Computed properties of Co2FeAl (Cmmm)

Co2FeAl was built from Co2FeAl (Cmmm; itself made from CoFe by substitution) by rearranging the Al and Fe atoms into a pattern of space group Cmmm.

Method
The geometry is from PBEsol (Quantum ESPRESSO, 40 Ry cutoff) under symmetry constraints. Single-point runs followed with MS2 (VASP). Values from the machine-learned potential PET-OMat-S follow a separate relaxation.

Computing times, on virtual CPUs of a shared server
Method | k-points | One run
PBEsol (Quantum ESPRESSO) | 6×5×6 | 4.8 min on 16 CPUs
MS2 (VASP) | 6×5×6 | not given
PET-OMat-S | n/a | under 1 s on 1 CPU
One run is the wall time to compute the 16-atom cell from scratch, at fixed geometry with those k-points, plus any analysis of its bands, orbitals and charges, which differs between methods.

The density of states is a broadened average over interpolated bands, and can be 20% or more from the value at the Fermi level itself. The spins were started parallel, and another order may lie lower.

Structure
{"space_group": "Cmmm (No. 65)", "abc_angstrom": [5.657, 11.284, 5.591], "angles": [90, 90, 90], "sites": [["Al", "4i", 0, 0.2476, 0], ["Fe", "4j", 0, 0.2482, 0.5], ["Al", "2b", 0, 0.5, 0], ["Fe", "2c", 0, 0.5, 0.5], ["Fe", "2a", 0, 0, 0], ["Al", "2d", 0, 0, 0.5], ["Co", "16r", 0.2514, 0.1253, 0.2548]]}

Stability
At 0 K, PET-OMat-S finds no imaginary vibration at the zone centre.

Properties
Property | PBEsol | PET-OMat-S | MS2
Formation energy (eV/atom) | −0.311 | −0.337 | n/a
Spin moment per atom (μB) | 1.24 | n/a | 1.25
Volume per atom (Å³) | 11.15 | 11.57 | n/a
Bulk modulus (GPa) | n/a | 184 | n/a
Density of states within 0.4 eV of E_F (states/eV per atom) | 0.45 | n/a | 0.26

It has no band gap in PBEsol, and the states at the Fermi level are mainly Co d and Fe d.

Experiment
The measured formation enthalpy is −0.2332 eV/atom at 298 K (Yin et al., 2013; on samples of about this composition whose sites are disordered; it is an enthalpy at finite temperature), while PBEsol gives −0.311 eV/atom.